Crystal record: Hf2Ti5N7 (C2/m)

The starting structure is that of TiN (Fm-3m), with 2/7 of the Ti replaced by Hf in one ordered arrangement.

How was it computed?
Our DFT code relaxed the cell in r2SCAN, with our DFT code's soft PAW datasets, plane waves to 500 eV, Gaussian smearing of 0.1 eV. A copy was also relaxed with the machine-learned potential SevenNet-0.

Computing times, on virtual CPUs of a shared Intel Xeon (Granite Rapids) server
Method | k-points | One run
r2SCAN (our DFT code) | 11×11×5 | 1.8 min on 8 CPUs
r2SCAN (VASP) | 11×11×5 | not given
r2SCAN+rVV10 (our DFT code) | 11×11×5 | 69 s on 6 CPUs
SevenNet-0 | n/a | under 1 s on 1 CPU
One run is the wall time to compute the 14-atom cell from scratch, at fixed geometry with those k-points, plus any analysis of its bands, orbitals and charges, which differs between methods.

The density of states is a broadened average over interpolated bands, and can be 20% or more from the value at the Fermi level itself. The k-mesh alone can make changes of about 3% in the density of states, so its trend here is hardly resolved.

Where are the atoms?
data_Hf2Ti5N7
_symmetry_space_group_name_H-M 'C2/m'
_symmetry_Int_Tables_number 12
_cell_length_a 13.397
_cell_length_b 3.064
_cell_length_c 7.515
_cell_angle_alpha 90
_cell_angle_beta 112.42
_cell_angle_gamma 90
loop_
_atom_site_label
_atom_site_fract_x
_atom_site_fract_y
_atom_site_fract_z
N1 0.0727 0 0.2138
N2 0 0.5 0.5
N3 0.3536 0 0.0621
N4 0.2147 0 0.6413
Ti1 0.2092 0 0.1467
Ti2 0.3509 0 0.5742
Ti3 0 0.5 0
Hf1 0.0729 0 0.7196

What does the calculation predict?
Formation energy (eV/atom): r2SCAN gives −1.917, SevenNet-0 gives −1.800
Bulk modulus (GPa): SevenNet-0 gives 276
Density of states within 0.4 eV of E_F (states/eV per atom): r2SCAN gives 0.39

What is known of its stability?
At 0 K, SevenNet-0 finds no imaginary vibration in a supercell of 28 atoms.